Relaxed structures: Bi3Te4

In Bi3Te4, a fraction x of the Bi atoms was replaced by Sb. Every composition used one cell of 14 atoms with 6 of these sites, and the atoms and the lattice relaxed.

Bi3Te4 (Cmmm), relaxed in r2SCAN (doubtful: the k-mesh, or the interpolation on it, may be too coarse):
{"group": "Cmmm", "cell": {"a": 9.189, "b": 12.521, "c": 4.448}, "sites": [["Bi", "2a", 0, 0, 0], ["Bi", "4f", 0.25, 0.25, 0.5], ["Te", "4h", 0.2448, 0, 0.5], ["Te", "4i", 0, 0.2537, 0]]}

Bi3Te4 (Cmmm), relaxed in PBEsol (doubtful: the k-mesh, or the interpolation on it, may be too coarse):
{"group": "Cmmm", "cell": {"a": 9.046, "b": 12.387, "c": 4.406}, "sites": [["Bi", "2a", 0, 0, 0], ["Bi", "4f", 0.25, 0.25, 0.5], ["Te", "4h", 0.2476, 0, 0.5], ["Te", "4i", 0, 0.2545, 0]]}

Bi3Te4 (Cmmm), relaxed in HSE06 (doubtful: the k-mesh, or the interpolation on it, may be too coarse):
{"group": "Cmmm", "cell": {"a": 9.204, "b": 12.465, "c": 4.401}, "sites": [["Bi", "2a", 0, 0, 0], ["Bi", "4f", 0.25, 0.25, 0.5], ["Te", "4h", 0.2434, 0, 0.5], ["Te", "4i", 0, 0.2531, 0]]}

Bi3Sb3Te8 (C2/m), relaxed in PBEsol (doubtful: the k-mesh, or the interpolation on it, may be too coarse):
{"group": "C2/m", "cell": {"a": 14.996, "b": 8.769, "c": 8.766, "beta": 125.51}, "sites": [["Bi", "2d", 0, 0.5, 0.5], ["Bi", "4e", 0.25, 0.25, 0], ["Sb", "2a", 0, 0, 0], ["Sb", "2b", 0, 0.5, 0], ["Sb", "2c", 0, 0, 0.5], ["Te", "4i", 0.2467, 0, 0.2527], ["Te", "4i", 0.2499, 0.5, 0.2559], ["Te", "8j", 0.0076, 0.2473, 0.2548]]}

Bi3Sb3Te8 (C2/m), relaxed in HSE06 (doubtful: the k-mesh, or the interpolation on it, may be too coarse):
{"group": "C2/m", "cell": {"a": 15.139, "b": 8.774, "c": 8.907, "beta": 125.75}, "sites": [["Bi", "2d", 0, 0.5, 0.5], ["Bi", "4e", 0.25, 0.25, 0], ["Sb", "2a", 0, 0, 0], ["Sb", "2b", 0, 0.5, 0], ["Sb", "2c", 0, 0, 0.5], ["Te", "4i", 0.2467, 0, 0.2479], ["Te", "4i", 0.2499, 0.5, 0.2513], ["Te", "8j", 0.006, 0.2474, 0.2532]]}

BiSb5Te8 (Immm), relaxed in PBEsol (doubtful: the k-mesh, or the interpolation on it, may be too coarse):
{"group": "Immm", "cell": {"a": 8.678, "b": 8.728, "c": 12.118}, "sites": [["Bi", "2b", 0, 0.5, 0.5], ["Sb", "2a", 0, 0, 0], ["Sb", "8k", 0.25, 0.25, 0.25], ["Te", "4i", 0, 0, 0.255], ["Te", "4j", 0, 0.5, 0.2411], ["Te", "8n", 0.2448, 0.2541, 0]]}

BiSb5Te8 (Immm), relaxed in HSE06 (doubtful: the k-mesh, or the interpolation on it, may be too coarse):
{"group": "Immm", "cell": {"a": 8.698, "b": 8.841, "c": 12.195}, "sites": [["Bi", "2b", 0, 0.5, 0.5], ["Sb", "2a", 0, 0, 0], ["Sb", "8k", 0.25, 0.25, 0.25], ["Te", "4i", 0, 0, 0.2534], ["Te", "4j", 0, 0.5, 0.2427], ["Te", "8n", 0.2449, 0.2498, 0]]}

Sb3Te4 (Cmmm), relaxed in r2SCAN (doubtful: the k-mesh, or the interpolation on it, may be too coarse):
{"group": "Cmmm", "cell": {"a": 8.89, "b": 12.226, "c": 4.355}, "sites": [["Sb", "2a", 0, 0, 0], ["Sb", "4f", 0.25, 0.25, 0.5], ["Te", "4h", 0.247, 0, 0.5], ["Te", "4i", 0, 0.2544, 0]]}

Sb3Te4 (Cmmm), relaxed in PBEsol (doubtful: the k-mesh, or the interpolation on it, may be too coarse):
{"group": "Cmmm", "cell": {"a": 8.79, "b": 12.091, "c": 4.298}, "sites": [["Sb", "2a", 0, 0, 0], ["Sb", "4f", 0.25, 0.25, 0.5], ["Te", "4h", 0.2496, 0, 0.5], ["Te", "4i", 0, 0.2554, 0]]}

Sb3Te4 (Cmmm), relaxed in HSE06 (doubtful: the k-mesh, or the interpolation on it, may be too coarse):
{"group": "Cmmm", "cell": {"a": 8.866, "b": 12.163, "c": 4.321}, "sites": [["Sb", "2a", 0, 0, 0], ["Sb", "4f", 0.25, 0.25, 0.5], ["Te", "4h", 0.2459, 0, 0.5], ["Te", "4i", 0, 0.2539, 0]]}
